Relaxed structures: TaW6Mo

In TaW6Mo, every Mo atom was replaced by Co, Cu or Ru. Each began in the structure of TaW6Mo, and the atoms and the lattice relaxed within its symmetry.

TaW6Mo (P4/mmm), relaxed in PBEsol:
{"group": "P4/mmm", "cell": {"a": 4.469, "c": 6.343}, "sites": [["Mo", "1d", 0.5, 0.5, 0.5], ["Ta", "1a", 0, 0, 0], ["W", "1b", 0, 0, 0.5], ["W", "1c", 0.5, 0.5, 0], ["W", "4i", 0, 0.5, 0.2525]]}

TaW6Mo (P4/mmm), relaxed in r2SCAN+rVV10:
{"group": "P4/mmm", "cell": {"a": 4.481, "c": 6.358}, "sites": [["Mo", "1d", 0.5, 0.5, 0.5], ["Ta", "1a", 0, 0, 0], ["W", "1b", 0, 0, 0.5], ["W", "1c", 0.5, 0.5, 0], ["W", "4i", 0, 0.5, 0.2527]]}

TaW6Mo (P4/mmm), relaxed in HSE12s:
{"group": "P4/mmm", "cell": {"a": 4.485, "c": 6.337}, "sites": [["Mo", "1d", 0.5, 0.5, 0.5], ["Ta", "1a", 0, 0, 0], ["W", "1b", 0, 0, 0.5], ["W", "1c", 0.5, 0.5, 0], ["W", "4i", 0, 0.5, 0.2534]]}

TaW6Mo (P4/mmm), relaxed in HSE06:
{"group": "P4/mmm", "cell": {"a": 4.491, "c": 6.346}, "sites": [["Mo", "1d", 0.5, 0.5, 0.5], ["Ta", "1a", 0, 0, 0], ["W", "1b", 0, 0, 0.5], ["W", "1c", 0.5, 0.5, 0], ["W", "4i", 0, 0.5, 0.2532]]}

TaW6Co (P4/mmm), spin-polarized, relaxed in PBEsol:
{"group": "P4/mmm", "cell": {"a": 4.442, "c": 6.225}, "sites": [["Co", "1d", 0.5, 0.5, 0.5], ["Ta", "1a", 0, 0, 0], ["W", "1b", 0, 0, 0.5], ["W", "1c", 0.5, 0.5, 0], ["W", "4i", 0, 0.5, 0.2547]]}

TaW6Co (P4/mmm), spin-polarized, relaxed in r2SCAN+rVV10:
{"group": "P4/mmm", "cell": {"a": 4.457, "c": 6.26}, "sites": [["Co", "1d", 0.5, 0.5, 0.5], ["Ta", "1a", 0, 0, 0], ["W", "1b", 0, 0, 0.5], ["W", "1c", 0.5, 0.5, 0], ["W", "4i", 0, 0.5, 0.2544]]}

TaW6Co (P4/mmm), spin-polarized, relaxed in HSE12s:
{"group": "P4/mmm", "cell": {"a": 4.474, "c": 6.264}, "sites": [["Co", "1d", 0.5, 0.5, 0.5], ["Ta", "1a", 0, 0, 0], ["W", "1b", 0, 0, 0.5], ["W", "1c", 0.5, 0.5, 0], ["W", "4i", 0, 0.5, 0.2539]]}

TaW6Co (P4/mmm), spin-polarized, relaxed in HSE06:
{"group": "P4/mmm", "cell": {"a": 4.473, "c": 6.271}, "sites": [["Co", "1d", 0.5, 0.5, 0.5], ["Ta", "1a", 0, 0, 0], ["W", "1b", 0, 0, 0.5], ["W", "1c", 0.5, 0.5, 0], ["W", "4i", 0, 0.5, 0.2542]]}

TaW6Cu (P4/mmm), relaxed in PBEsol:
{"group": "P4/mmm", "cell": {"a": 4.466, "c": 6.228}, "sites": [["Cu", "1d", 0.5, 0.5, 0.5], ["Ta", "1a", 0, 0, 0], ["W", "1b", 0, 0, 0.5], ["W", "1c", 0.5, 0.5, 0], ["W", "4i", 0, 0.5, 0.2511]]}

TaW6Cu (P4/mmm), relaxed in r2SCAN+rVV10:
{"group": "P4/mmm", "cell": {"a": 4.483, "c": 6.223}, "sites": [["Cu", "1d", 0.5, 0.5, 0.5], ["Ta", "1a", 0, 0, 0], ["W", "1b", 0, 0, 0.5], ["W", "1c", 0.5, 0.5, 0], ["W", "4i", 0, 0.5, 0.2516]]}

TaW6Cu (P4/mmm), relaxed in HSE12s:
{"group": "P4/mmm", "cell": {"a": 4.501, "c": 6.197}, "sites": [["Cu", "1d", 0.5, 0.5, 0.5], ["Ta", "1a", 0, 0, 0], ["W", "1b", 0, 0, 0.5], ["W", "1c", 0.5, 0.5, 0], ["W", "4i", 0, 0.5, 0.2522]]}

TaW6Cu (P4/mmm), relaxed in HSE06:
{"group": "P4/mmm", "cell": {"a": 4.507, "c": 6.199}, "sites": [["Cu", "1d", 0.5, 0.5, 0.5], ["Ta", "1a", 0, 0, 0], ["W", "1b", 0, 0, 0.5], ["W", "1c", 0.5, 0.5, 0], ["W", "4i", 0, 0.5, 0.2522]]}

TaW6Ru (P4/mmm), relaxed in PBEsol:
{"group": "P4/mmm", "cell": {"a": 4.459, "c": 6.296}, "sites": [["Ru", "1d", 0.5, 0.5, 0.5], ["Ta", "1a", 0, 0, 0], ["W", "1b", 0, 0, 0.5], ["W", "1c", 0.5, 0.5, 0], ["W", "4i", 0, 0.5, 0.2509]]}

TaW6Ru (P4/mmm), relaxed in r2SCAN+rVV10:
{"group": "P4/mmm", "cell": {"a": 4.467, "c": 6.313}, "sites": [["Ru", "1d", 0.5, 0.5, 0.5], ["Ta", "1a", 0, 0, 0], ["W", "1b", 0, 0, 0.5], ["W", "1c", 0.5, 0.5, 0], ["W", "4i", 0, 0.5, 0.2514]]}

TaW6Ru (P4/mmm), relaxed in HSE12s:
{"group": "P4/mmm", "cell": {"a": 4.457, "c": 6.322}, "sites": [["Ru", "1d", 0.5, 0.5, 0.5], ["Ta", "1a", 0, 0, 0], ["W", "1b", 0, 0, 0.5], ["W", "1c", 0.5, 0.5, 0], ["W", "4i", 0, 0.5, 0.2523]]}

TaW6Ru (P4/mmm), relaxed in HSE06:
{"group": "P4/mmm", "cell": {"a": 4.466, "c": 6.321}, "sites": [["Ru", "1d", 0.5, 0.5, 0.5], ["Ta", "1a", 0, 0, 0], ["W", "1b", 0, 0, 0.5], ["W", "1c", 0.5, 0.5, 0], ["W", "4i", 0, 0.5, 0.252]]}

TaW6Co (P4/mmm), held on the lattice of TaW6Mo, spin-polarized, relaxed in r2SCAN:
{"group": "P4/mmm", "cell": {"a": 4.492, "c": 6.374}, "sites": [["Co", "1d", 0.5, 0.5, 0.5], ["Ta", "1a", 0, 0, 0], ["W", "1b", 0, 0, 0.5], ["W", "1c", 0.5, 0.5, 0], ["W", "4i", 0, 0.5, 0.2542]]}

TaW6Co (P4/mmm), held on the lattice of TaW6Mo, spin-polarized, relaxed in PBEsol:
{"group": "P4/mmm", "cell": {"a": 4.469, "c": 6.343}, "sites": [["Co", "1d", 0.5, 0.5, 0.5], ["Ta", "1a", 0, 0, 0], ["W", "1b", 0, 0, 0.5], ["W", "1c", 0.5, 0.5, 0], ["W", "4i", 0, 0.5, 0.2544]]}

TaW6Co (P4/mmm), held on the lattice of TaW6Mo, spin-polarized, relaxed in r2SCAN+rVV10:
{"group": "P4/mmm", "cell": {"a": 4.481, "c": 6.358}, "sites": [["Co", "1d", 0.5, 0.5, 0.5], ["Ta", "1a", 0, 0, 0], ["W", "1b", 0, 0, 0.5], ["W", "1c", 0.5, 0.5, 0], ["W", "4i", 0, 0.5, 0.2542]]}

TaW6Co (P4/mmm), held on the lattice of TaW6Mo, spin-polarized, relaxed in HSE12s:
{"group": "P4/mmm", "cell": {"a": 4.485, "c": 6.337}, "sites": [["Co", "1d", 0.5, 0.5, 0.5], ["Ta", "1a", 0, 0, 0], ["W", "1b", 0, 0, 0.5], ["W", "1c", 0.5, 0.5, 0], ["W", "4i", 0, 0.5, 0.2538]]}

TaW6Co (P4/mmm), held on the lattice of TaW6Mo, spin-polarized, relaxed in HSE06:
{"group": "P4/mmm", "cell": {"a": 4.49, "c": 6.346}, "sites": [["Co", "1d", 0.5, 0.5, 0.5], ["Ta", "1a", 0, 0, 0], ["W", "1b", 0, 0, 0.5], ["W", "1c", 0.5, 0.5, 0], ["W", "4i", 0, 0.5, 0.2541]]}
